Relaxed structures: Zn5S3Se2

Films of Zn5S3Se2 were cut with (010) or (100) faces. Each has the bulk's composition, and bare surfaces. Indices refer to the conventional cell of the ordered crystal (Imm2). On the cubic axes of the simpler crystal in which S and Se aren't told apart, (010) is of the type {110} and (100) is of the type {110}. The in-plane lattice was held at the bulk's, and all atoms relaxed.

The (010) surface of Zn5S3Se2 (Imm2), 9.7 Å film, relaxed in r2SCAN (VASP):
10
Lattice="5.4925 0 0 0 3.8891 0 0 0 20.906" pbc="T T F"
S 4.127 0 6.442
Zn 3.08 1.945 6.913
Zn 5.302 0 8.443
Se 1.275 1.945 8.481
S 4.045 0 10.453
Zn 2.716 1.945 10.453
Se 1.275 1.945 12.425
Zn 5.302 0 12.463
Zn 3.08 1.945 13.993
S 4.127 0 14.464

The (010) surface of Zn5S3Se2 (Imm2), 9.7 Å film, relaxed in PBEsol (GPAW):
10
Lattice="5.4625 0 0 0 3.8634 0 0 0 20.906" pbc="T T F"
S 4.116 0 6.453
Zn 3.071 1.932 6.951
Zn 5.264 0 8.456
Se 1.262 1.932 8.496
S 4.019 0 10.453
Zn 2.697 1.932 10.453
Se 1.262 1.932 12.41
Zn 5.264 0 12.45
Zn 3.071 1.932 13.955
S 4.116 0 14.453
